Relaxed structures: La2ZnGa3Al4

In La2ZnGa3Al4, every La atom was replaced by Ca, Sr or Y. Each began in the structure of La2ZnGa3Al4, and the atoms and the lattice relaxed within its symmetry.

La2ZnGa3Al4 (P-4m2), relaxed in vdW-DF3-opt1 (Quantum ESPRESSO):
{"group": "P-4m2", "cell": {"a": 4.314, "c": 10.69}, "sites": [["Al", "1c", 0.5, 0.5, 0.5], ["Al", "1d", 0, 0, 0.5], ["Al", "2g", 0, 0.5, 0.8716], ["Ga", "1b", 0.5, 0.5, 0], ["Ga", "2g", 0, 0.5, 0.6379], ["La", "2g", 0, 0.5, 0.2446], ["Zn", "1a", 0, 0, 0]]}

La2ZnGa3Al4 (P-4m2), relaxed in AM05 (VASP):
{"group": "P-4m2", "cell": {"a": 4.283, "c": 10.778}, "sites": [["Al", "1c", 0.5, 0.5, 0.5], ["Al", "1d", 0, 0, 0.5], ["Al", "2g", 0, 0.5, 0.8702], ["Ga", "1b", 0.5, 0.5, 0], ["Ga", "2g", 0, 0.5, 0.6387], ["La", "2g", 0, 0.5, 0.2456], ["Zn", "1a", 0, 0, 0]]}

La2ZnGa3Al4 (P-4m2), relaxed in r2SCAN+SOC (our DFT code):
{"group": "P-4m2", "cell": {"a": 4.364, "c": 10.655}, "sites": [["Al", "1c", 0.5, 0.5, 0.5], ["Al", "1d", 0, 0, 0.5], ["Al", "2g", 0, 0.5, 0.8726], ["Ga", "1b", 0.5, 0.5, 0], ["Ga", "2g", 0, 0.5, 0.6361], ["La", "2g", 0, 0.5, 0.2439], ["Zn", "1a", 0, 0, 0]]}

La2ZnGa3Al4 (P-4m2), relaxed in vdW-DF-C09 (SIESTA):
{"group": "P-4m2", "cell": {"a": 4.306, "c": 10.819}, "sites": [["Al", "1c", 0.5, 0.5, 0.5], ["Al", "1d", 0, 0, 0.5], ["Al", "2g", 0, 0.5, 0.8706], ["Ga", "1b", 0.5, 0.5, 0], ["Ga", "2g", 0, 0.5, 0.6389], ["La", "2g", 0, 0.5, 0.2442], ["Zn", "1a", 0, 0, 0]]}

Ca2ZnGa3Al4 (P-4m2), relaxed in r2SCAN+SOC (our DFT code):
{"group": "P-4m2", "cell": {"a": 4.247, "c": 10.937}, "sites": [["Al", "1c", 0.5, 0.5, 0.5], ["Al", "1d", 0, 0, 0.5], ["Al", "2g", 0, 0.5, 0.8672], ["Ca", "2g", 0, 0.5, 0.2443], ["Ga", "1b", 0.5, 0.5, 0], ["Ga", "2g", 0, 0.5, 0.6391], ["Zn", "1a", 0, 0, 0]]}

Sr2ZnGa3Al4 (P-4m2), relaxed in vdW-DF3-opt1 (Quantum ESPRESSO):
{"group": "P-4m2", "cell": {"a": 4.333, "c": 10.941}, "sites": [["Al", "1c", 0.5, 0.5, 0.5], ["Al", "1d", 0, 0, 0.5], ["Al", "2g", 0, 0.5, 0.8701], ["Ga", "1b", 0.5, 0.5, 0], ["Ga", "2g", 0, 0.5, 0.6376], ["Sr", "2g", 0, 0.5, 0.2462], ["Zn", "1a", 0, 0, 0]]}

Sr2ZnGa3Al4 (P-4m2), relaxed in LDA (GPAW):
{"group": "P-4m2", "cell": {"a": 4.29, "c": 10.895}, "sites": [["Al", "1c", 0.5, 0.5, 0.5], ["Al", "1d", 0, 0, 0.5], ["Al", "2g", 0, 0.5, 0.8704], ["Ga", "1b", 0.5, 0.5, 0], ["Ga", "2g", 0, 0.5, 0.6384], ["Sr", "2g", 0, 0.5, 0.2461], ["Zn", "1a", 0, 0, 0]]}

Sr2ZnGa3Al4 (P-4m2), relaxed in AM05 (VASP):
{"group": "P-4m2", "cell": {"a": 4.326, "c": 10.992}, "sites": [["Al", "1c", 0.5, 0.5, 0.5], ["Al", "1d", 0, 0, 0.5], ["Al", "2g", 0, 0.5, 0.8695], ["Ga", "1b", 0.5, 0.5, 0], ["Ga", "2g", 0, 0.5, 0.6376], ["Sr", "2g", 0, 0.5, 0.2469], ["Zn", "1a", 0, 0, 0]]}

Sr2ZnGa3Al4 (P-4m2), relaxed in HISS (our DFT code):
{"group": "P-4m2", "cell": {"a": 4.356, "c": 11.055}, "sites": [["Al", "1c", 0.5, 0.5, 0.5], ["Al", "1d", 0, 0, 0.5], ["Al", "2g", 0, 0.5, 0.8687], ["Ga", "1b", 0.5, 0.5, 0], ["Ga", "2g", 0, 0.5, 0.6366], ["Sr", "2g", 0, 0.5, 0.2468], ["Zn", "1a", 0, 0, 0]]}

Sr2ZnGa3Al4 (P-4m2), relaxed in vdW-DF-C09 (SIESTA):
{"group": "P-4m2", "cell": {"a": 4.346, "c": 11.009}, "sites": [["Al", "1c", 0.5, 0.5, 0.5], ["Al", "1d", 0, 0, 0.5], ["Al", "2g", 0, 0.5, 0.8697], ["Ga", "1b", 0.5, 0.5, 0], ["Ga", "2g", 0, 0.5, 0.638], ["Sr", "2g", 0, 0.5, 0.246], ["Zn", "1a", 0, 0, 0]]}

Y2ZnGa3Al4 (P-4m2), relaxed in PBEsol (our DFT code):
{"group": "P-4m2", "cell": {"a": 4.124, "c": 10.925}, "sites": [["Al", "1c", 0.5, 0.5, 0.5], ["Al", "1d", 0, 0, 0.5], ["Al", "2g", 0, 0.5, 0.8648], ["Ga", "1b", 0.5, 0.5, 0], ["Ga", "2g", 0, 0.5, 0.6425], ["Y", "2g", 0, 0.5, 0.2462], ["Zn", "1a", 0, 0, 0]]}

Y2ZnGa3Al4 (P-4m2), relaxed in r2SCAN+SOC (our DFT code):
{"group": "P-4m2", "cell": {"a": 4.161, "c": 10.892}, "sites": [["Al", "1c", 0.5, 0.5, 0.5], ["Al", "1d", 0, 0, 0.5], ["Al", "2g", 0, 0.5, 0.8657], ["Ga", "1b", 0.5, 0.5, 0], ["Ga", "2g", 0, 0.5, 0.6416], ["Y", "2g", 0, 0.5, 0.2458], ["Zn", "1a", 0, 0, 0]]}

Y2ZnGa3Al4 (P-4m2), relaxed in HISS (our DFT code):
{"group": "P-4m2", "cell": {"a": 4.163, "c": 10.901}, "sites": [["Al", "1c", 0.5, 0.5, 0.5], ["Al", "1d", 0, 0, 0.5], ["Al", "2g", 0, 0.5, 0.8646], ["Ga", "1b", 0.5, 0.5, 0], ["Ga", "2g", 0, 0.5, 0.641], ["Y", "2g", 0, 0.5, 0.2456], ["Zn", "1a", 0, 0, 0]]}

Y2ZnGa3Al4 (P-4m2), relaxed in HSE06 (our DFT code):
{"group": "P-4m2", "cell": {"a": 4.171, "c": 10.982}, "sites": [["Al", "1c", 0.5, 0.5, 0.5], ["Al", "1d", 0, 0, 0.5], ["Al", "2g", 0, 0.5, 0.8641], ["Ga", "1b", 0.5, 0.5, 0], ["Ga", "2g", 0, 0.5, 0.6413], ["Y", "2g", 0, 0.5, 0.2464], ["Zn", "1a", 0, 0, 0]]}

Sr2ZnGa3Al4 (P-4m2), held on the lattice of La2ZnGa3Al4, relaxed in r2SCAN (our DFT code):
{"group": "P-4m2", "cell": {"a": 4.368, "c": 10.644}, "sites": [["Al", "1c", 0.5, 0.5, 0.5], ["Al", "1d", 0, 0, 0.5], ["Al", "2g", 0, 0.5, 0.8712], ["Ga", "1b", 0.5, 0.5, 0], ["Ga", "2g", 0, 0.5, 0.6355], ["Sr", "2g", 0, 0.5, 0.2458], ["Zn", "1a", 0, 0, 0]]}

Sr2ZnGa3Al4 (P-4m2), held on the lattice of La2ZnGa3Al4, relaxed in PBEsol (our DFT code):
{"group": "P-4m2", "cell": {"a": 4.291, "c": 10.75}, "sites": [["Al", "1c", 0.5, 0.5, 0.5], ["Al", "1d", 0, 0, 0.5], ["Al", "2g", 0, 0.5, 0.8697], ["Ga", "1b", 0.5, 0.5, 0], ["Ga", "2g", 0, 0.5, 0.6374], ["Sr", "2g", 0, 0.5, 0.2466], ["Zn", "1a", 0, 0, 0]]}

Sr2ZnGa3Al4 (P-4m2), held on the lattice of La2ZnGa3Al4, relaxed in r2SCAN+SOC (our DFT code):
{"group": "P-4m2", "cell": {"a": 4.365, "c": 10.655}, "sites": [["Al", "1c", 0.5, 0.5, 0.5], ["Al", "1d", 0, 0, 0.5], ["Al", "2g", 0, 0.5, 0.8711], ["Ga", "1b", 0.5, 0.5, 0], ["Ga", "2g", 0, 0.5, 0.6356], ["Sr", "2g", 0, 0.5, 0.2459], ["Zn", "1a", 0, 0, 0]]}

Sr2ZnGa3Al4 (P-4m2), held on the lattice of La2ZnGa3Al4, relaxed in HISS (our DFT code):
{"group": "P-4m2", "cell": {"a": 4.333, "c": 10.767}, "sites": [["Al", "1c", 0.5, 0.5, 0.5], ["Al", "1d", 0, 0, 0.5], ["Al", "2g", 0, 0.5, 0.8688], ["Ga", "1b", 0.5, 0.5, 0], ["Ga", "2g", 0, 0.5, 0.6363], ["Sr", "2g", 0, 0.5, 0.2466], ["Zn", "1a", 0, 0, 0]]}

Sr2ZnGa3Al4 (P-4m2), held on the lattice of La2ZnGa3Al4, relaxed in HSE06 (our DFT code):
{"group": "P-4m2", "cell": {"a": 4.34, "c": 10.825}, "sites": [["Al", "1c", 0.5, 0.5, 0.5], ["Al", "1d", 0, 0, 0.5], ["Al", "2g", 0, 0.5, 0.8688], ["Ga", "1b", 0.5, 0.5, 0], ["Ga", "2g", 0, 0.5, 0.6365], ["Sr", "2g", 0, 0.5, 0.2469], ["Zn", "1a", 0, 0, 0]]}
